Relaxed structures: MnFe2PdNi2

Films of MnFe2PdNi2 with (110) faces were cut to different thicknesses. Each has the bulk's composition, and bare surfaces. The in-plane lattice was held at the bulk's, and all atoms relaxed.

The (110) surface of MnFe2PdNi2 (P4mm), 3.7 Å film, spin-polarized, relaxed in PBEsol:
12
Lattice="10.5248 0 0 0 3.6865 0 0 0 14.8432" pbc="T T F"
Mn 7.203 1.843 6.38
Pd 5.298 0 6.46
Fe 10.507 1.843 6.51
Ni 1.608 0 6.634
Ni 8.88 0 6.623
Fe 3.341 1.843 6.624
Fe 3.341 0 8.22
Ni 1.608 1.843 8.209
Ni 8.88 1.843 8.22
Fe 10.507 0 8.333
Pd 5.298 1.843 8.383
Mn 7.203 0 8.463

The (110) surface of MnFe2PdNi2 (P4mm), 5.5 Å film, spin-polarized, relaxed in PBEsol:
18
Lattice="10.5248 0 0 0 3.6865 0 0 0 16.6865" pbc="T T F"
Mn 7.232 1.843 6.263
Pd 5.242 0 6.37
Ni 8.877 0 6.617
Fe 3.308 1.843 6.633
Fe 10.495 1.843 6.617
Ni 1.682 0 6.693
Fe 3.442 0 8.343
Mn 7.13 0 8.343
Fe 10.496 0 8.343
Ni 1.671 1.843 8.343
Pd 5.343 1.843 8.343
Ni 8.756 1.843 8.343
Ni 1.682 0 9.994
Ni 8.877 0 10.07
Fe 3.308 1.843 10.054
Fe 10.495 1.843 10.07
Pd 5.242 0 10.317
Mn 7.232 1.843 10.424

The (110) surface of MnFe2PdNi2 (P4mm), 7.4 Å film, spin-polarized, relaxed in PBEsol:
24
Lattice="10.5248 0 0 0 3.6865 0 0 0 18.5297" pbc="T T F"
Mn 7.268 1.843 6.196
Pd 5.222 0 6.312
Ni 8.943 0 6.626
Fe 3.252 1.843 6.643
Fe 0.012 1.843 6.73
Ni 1.638 0 6.778
Mn 7.126 0 8.216
Pd 5.331 1.843 8.25
Fe 3.453 0 8.349
Ni 1.727 1.843 8.438
Ni 8.717 1.843 8.351
Fe 10.461 0 8.453
Ni 1.727 0 10.092
Fe 10.461 1.843 10.077
Ni 8.717 0 10.178
Fe 3.453 1.843 10.18
Pd 5.331 0 10.28
Mn 7.126 1.843 10.314
Fe 0.012 0 11.799
Ni 1.638 1.843 11.752
Fe 3.252 0 11.887
Ni 8.943 1.843 11.904
Pd 5.222 1.843 12.218
Mn 7.268 0 12.333
